Relaxed structures: Sc2C

In Sc2C, one Sc atom in 18 was replaced by Ca, Fe or Sb. All runs used one cell of 27 atoms, in which the atoms and the lattice relaxed.

Sc2C (P-3m1), relaxed in TM (VASP):
{"group": "P-3m1", "cell": {"a": 3.317, "c": 5.617}, "sites": [["C", "1a", 0, 0, 0], ["Sc", "2d", "1/3", "2/3", 0.2198]]}

Ca substituting for Sc in Sc2C (P-3m1), 1 in 18, relaxed in r2SCAN (our DFT code):
{"group": "R3m", "cell": {"a": 10.023, "c": 17.168}, "sites": [["C", "9b", 0.2173, 0.4346, 0.4474], ["C", "9b", 0.2218, 0.4436, 0.7783], ["C", "9b", 0.2222, 0.4443, 0.1111], ["Ca", "3a", 0, 0, 0.6912], ["Sc", "3a", 0, 0, 0.04], ["Sc", "3a", 0, 0, 0.373], ["Sc", "9b", 0.11, 0.22, 0.8482], ["Sc", "9b", 0.1103, 0.5552, 0.8501], ["Sc", "9b", 0.1108, 0.5554, 0.1825], ["Sc", "18c", 0.0024, 0.3348, 0.0405]]}

Ca substituting for Sc in Sc2C (P-3m1), 1 in 18, relaxed in PBEsol (our DFT code):
{"group": "R3m", "cell": {"a": 9.916, "c": 17.062}, "sites": [["C", "9b", 0.2176, 0.4351, 0.7804], ["C", "9b", 0.2217, 0.4434, 0.1117], ["C", "9b", 0.2222, 0.1111, 0.7782], ["Ca", "3a", 0, 0, 0.0243], ["Sc", "3a", 0, 0, 0.3734], ["Sc", "3a", 0, 0, 0.7067], ["Sc", "9b", 0.11, 0.2201, 0.1814], ["Sc", "9b", 0.1106, 0.5553, 0.516], ["Sc", "9b", 0.1107, 0.5553, 0.1833], ["Sc", "18c", 0.0027, 0.3348, 0.3738]]}

Ca substituting for Sc in Sc2C (P-3m1), 1 in 18, relaxed in TM (VASP):
{"group": "R3m", "cell": {"a": 9.999, "c": 17.027}, "sites": [["C", "9b", 0.2177, 0.4353, 0.7805], ["C", "9b", 0.2219, 0.4438, 0.1117], ["C", "9b", 0.2222, 0.4443, 0.4446], ["Ca", "3a", 0, 0, 0.0236], ["Sc", "3a", 0, 0, 0.3727], ["Sc", "3a", 0, 0, 0.7053], ["Sc", "9b", 0.1104, 0.2208, 0.1826], ["Sc", "9b", 0.1105, 0.5553, 0.1845], ["Sc", "9b", 0.1107, 0.5554, 0.5165], ["Sc", "18c", 0.0022, 0.3345, 0.3729]]}

Ca substituting for Sc in Sc2C (P-3m1), 1 in 18, relaxed in HSE06 (our DFT code):
{"group": "R3m", "cell": {"a": 10.013, "c": 17.122}, "sites": [["C", "9b", 0.2171, 0.4343, 0.7808], ["C", "9b", 0.2219, 0.4437, 0.1117], ["C", "9b", 0.2221, 0.4443, 0.4444], ["Ca", "3a", 0, 0, 0.0241], ["Sc", "3a", 0, 0, 0.3732], ["Sc", "3a", 0, 0, 0.7064], ["Sc", "9b", 0.1099, 0.2199, 0.1816], ["Sc", "9b", 0.11, 0.555, 0.1835], ["Sc", "9b", 0.1107, 0.5553, 0.516], ["Sc", "18c", 0.0023, 0.335, 0.3737]]}

Fe substituting for Sc in Sc2C (P-3m1), 1 in 18, spin-polarized, relaxed in r2SCAN (our DFT code) (doubtful):
{"group": "R3m", "cell": {"a": 9.937, "c": 16.758}, "sites": [["C", "9b", 0.2197, 0.1098, 0.7776], ["C", "9b", 0.222, 0.111, 0.1097], ["C", "9b", 0.222, 0.111, 0.4442], ["Fe", "3a", 0, 0, 0.7276], ["Sc", "3a", 0, 0, 0.0369], ["Sc", "3a", 0, 0, 0.3691], ["Sc", "9b", 0.1095, 0.5547, 0.182], ["Sc", "9b", 0.1104, 0.5552, 0.8495], ["Sc", "9b", 0.1111, 0.5555, 0.5185], ["Sc", "18c", 0.0002, 0.3293, 0.7037]]}

Fe substituting for Sc in Sc2C (P-3m1), 1 in 18, spin-polarized, relaxed in PBEsol (our DFT code):
{"group": "R3m", "cell": {"a": 9.778, "c": 16.786}, "sites": [["C", "9b", 0.216, 0.108, 0.1119], ["C", "9b", 0.2211, 0.1106, 0.443], ["C", "9b", 0.2218, 0.4436, 0.4424], ["Fe", "3a", 0, 0, 0.0685], ["Sc", "3a", 0, 0, 0.3698], ["Sc", "3a", 0, 0, 0.7024], ["Sc", "9b", 0.1081, 0.554, 0.5145], ["Sc", "9b", 0.1082, 0.5541, 0.8527], ["Sc", "9b", 0.1096, 0.5548, 0.1813], ["Sc", "18c", 0.0015, 0.3266, 0.037]]}

Fe substituting for Sc in Sc2C (P-3m1), 1 in 18, spin-polarized, relaxed in TM (VASP):
{"group": "R3m", "cell": {"a": 9.863, "c": 16.748}, "sites": [["C", "9b", 0.2175, 0.1087, 0.111], ["C", "9b", 0.2217, 0.1109, 0.4433], ["C", "9b", 0.222, 0.4441, 0.4429], ["Fe", "3a", 0, 0, 0.0636], ["Sc", "3a", 0, 0, 0.3691], ["Sc", "3a", 0, 0, 0.7019], ["Sc", "9b", 0.1091, 0.5545, 0.5163], ["Sc", "9b", 0.1102, 0.5551, 0.1825], ["Sc", "9b", 0.1103, 0.5552, 0.8532], ["Sc", "18c", 0.0013, 0.3275, 0.0363]]}

Fe substituting for Sc in Sc2C (P-3m1), 1 in 18, spin-polarized, relaxed in HSE06 (our DFT code):
{"group": "R3m", "cell": {"a": 9.931, "c": 16.791}, "sites": [["C", "9b", 0.2217, 0.4433, 0.4437], ["C", "9b", 0.2218, 0.4436, 0.7767], ["C", "9b", 0.2222, 0.4444, 0.1113], ["Fe", "3a", 0, 0, 0.7227], ["Sc", "3a", 0, 0, 0.037], ["Sc", "3a", 0, 0, 0.3704], ["Sc", "9b", 0.1091, 0.5546, 0.1828], ["Sc", "9b", 0.1102, 0.2204, 0.851], ["Sc", "9b", 0.111, 0.2219, 0.1829], ["Sc", "18c", 0.0034, 0.3364, 0.3708]]}

Sb substituting for Sc in Sc2C (P-3m1), 1 in 18, relaxed in r2SCAN (our DFT code):
{"group": "R3m", "cell": {"a": 9.972, "c": 16.767}, "sites": [["C", "9b", 0.2179, 0.4359, 0.4494], ["C", "9b", 0.2217, 0.4433, 0.7769], ["C", "9b", 0.2218, 0.1109, 0.4474], ["Sb", "3a", 0, 0, 0.6857], ["Sc", "3a", 0, 0, 0.0362], ["Sc", "3a", 0, 0, 0.3736], ["Sc", "9b", 0.1097, 0.2193, 0.8485], ["Sc", "9b", 0.1105, 0.221, 0.1828], ["Sc", "9b", 0.111, 0.5555, 0.1868], ["Sc", "18c", 0.0018, 0.3338, 0.3715]]}

Sb substituting for Sc in Sc2C (P-3m1), 1 in 18, relaxed in PBEsol (our DFT code):
{"group": "R3m", "cell": {"a": 9.864, "c": 16.61}, "sites": [["C", "9b", 0.2193, 0.4386, 0.4478], ["C", "9b", 0.2215, 0.4431, 0.7768], ["C", "9b", 0.2216, 0.1108, 0.447], ["Sb", "3a", 0, 0, 0.6933], ["Sc", "3a", 0, 0, 0.036], ["Sc", "3a", 0, 0, 0.3731], ["Sc", "9b", 0.1103, 0.2207, 0.1833], ["Sc", "9b", 0.1105, 0.5553, 0.1866], ["Sc", "9b", 0.1106, 0.2211, 0.8493], ["Sc", "18c", 0.0012, 0.3343, 0.0375]]}

Sb substituting for Sc in Sc2C (P-3m1), 1 in 18, relaxed in TM (VASP):
{"group": "R3m", "cell": {"a": 9.934, "c": 16.598}, "sites": [["C", "9b", 0.2206, 0.4412, 0.4462], ["C", "9b", 0.2215, 0.4431, 0.7771], ["C", "9b", 0.2216, 0.1108, 0.447], ["Sb", "3a", 0, 0, 0.6972], ["Sc", "3a", 0, 0, 0.0352], ["Sc", "3a", 0, 0, 0.3721], ["Sc", "9b", 0.1095, 0.5547, 0.1871], ["Sc", "9b", 0.1104, 0.2207, 0.1845], ["Sc", "9b", 0.1109, 0.2219, 0.8508], ["Sc", "18c", 0.0007, 0.3335, 0.0363]]}

Sb substituting for Sc in Sc2C (P-3m1), 1 in 18, relaxed in HSE06 (our DFT code):
{"group": "R3m", "cell": {"a": 9.959, "c": 16.735}, "sites": [["C", "9b", 0.2185, 0.4371, 0.7823], ["C", "9b", 0.2215, 0.1107, 0.7808], ["C", "9b", 0.2218, 0.4435, 0.1104], ["Sb", "3a", 0, 0, 0.0211], ["Sc", "3a", 0, 0, 0.3696], ["Sc", "3a", 0, 0, 0.7067], ["Sc", "9b", 0.1096, 0.2192, 0.1819], ["Sc", "9b", 0.1102, 0.5551, 0.5198], ["Sc", "9b", 0.1108, 0.2216, 0.5163], ["Sc", "18c", 0.0019, 0.3341, 0.7047]]}
